Relaxed structures: MoHfS4

The amount of Bi in MoHfS4 was varied, by putting it in place of one S atom (next to 3 Mo) in cells of 54, 24 and 6 atoms. In each cell the atoms and the lattice relaxed.

Bi substituting for S (next to 3 Mo) in MoHfS4 (P-6m2), 2.78% Bi, relaxed in PBE+D3(BJ) (VASP):
{"group": "P3m1", "cell": {"a": 10.024, "c": 11.986}, "sites": [["Bi", "1a", 0, 0, 0.332], ["Hf", "1a", 0, 0, 0.9746], ["Hf", "1b", "1/3", "2/3", 0.0099], ["Hf", "1c", "2/3", "1/3", 0.0169], ["Hf", "6e", 0.0002, 0.3343, 0.9983], ["Mo", "3d", 0.2227, 0.4453, 0.5024], ["Mo", "3d", 0.2341, 0.117, 0.5035], ["Mo", "3d", 0.555, 0.11, 0.5038], ["S", "1a", 0, 0, 0.6134], ["S", "1b", "1/3", "2/3", 0.3776], ["S", "1b", "1/3", "2/3", 0.6275], ["S", "1c", "2/3", "1/3", 0.3795], ["S", "1c", "2/3", "1/3", 0.6284], ["S", "3d", 0.2178, 0.1089, 0.1253], ["S", "3d", 0.2208, 0.4417, 0.1362], ["S", "3d", 0.2237, 0.4473, 0.8675], ["S", "3d", 0.2294, 0.1147, 0.8582], ["S", "3d", 0.5523, 0.1046, 0.1385], ["S", "3d", 0.5585, 0.1171, 0.8701], ["S", "6e", 0.0019, 0.3362, 0.6287], ["S", "6e", 0.3358, 0.0004, 0.3771]]}

Bi substituting for S (next to 3 Mo) in MoHfS4 (P-6m2), 6.25% Bi, relaxed in PBE+D3(BJ) (VASP):
{"group": "P3m1", "cell": {"a": 6.716, "c": 11.971}, "sites": [["Bi", "1a", 0, 0, 0.334], ["Hf", "1a", 0, 0, 0.9815], ["Hf", "3d", 0.0014, 0.5007, 0.0028], ["Mo", "1b", "1/3", "2/3", 0.5053], ["Mo", "3d", 0.3444, 0.1722, 0.5079], ["S", "1a", 0, 0, 0.6202], ["S", "1b", "1/3", "2/3", 0.1376], ["S", "1b", "1/3", "2/3", 0.8679], ["S", "3d", 0.0035, 0.5018, 0.6317], ["S", "3d", 0.3283, 0.1641, 0.1304], ["S", "3d", 0.342, 0.171, 0.8635], ["S", "3d", 0.5007, 0.0013, 0.3817]]}

Bi substituting for S (next to 3 Mo) in MoHfS4 (P-6m2), 25% Bi, relaxed in PBE+D3(BJ) (VASP):
6
Lattice="3.3981 0 0 -1.699 2.9428 0 0 0 12.4865" pbc="T T T"
S 0 1.962 1.489
Bi 1.699 0.981 4.407
Mo 0 1.962 6.658
S 1.699 0.981 7.992
S 0 1.962 10.794
Hf 1.699 0.981 12.363
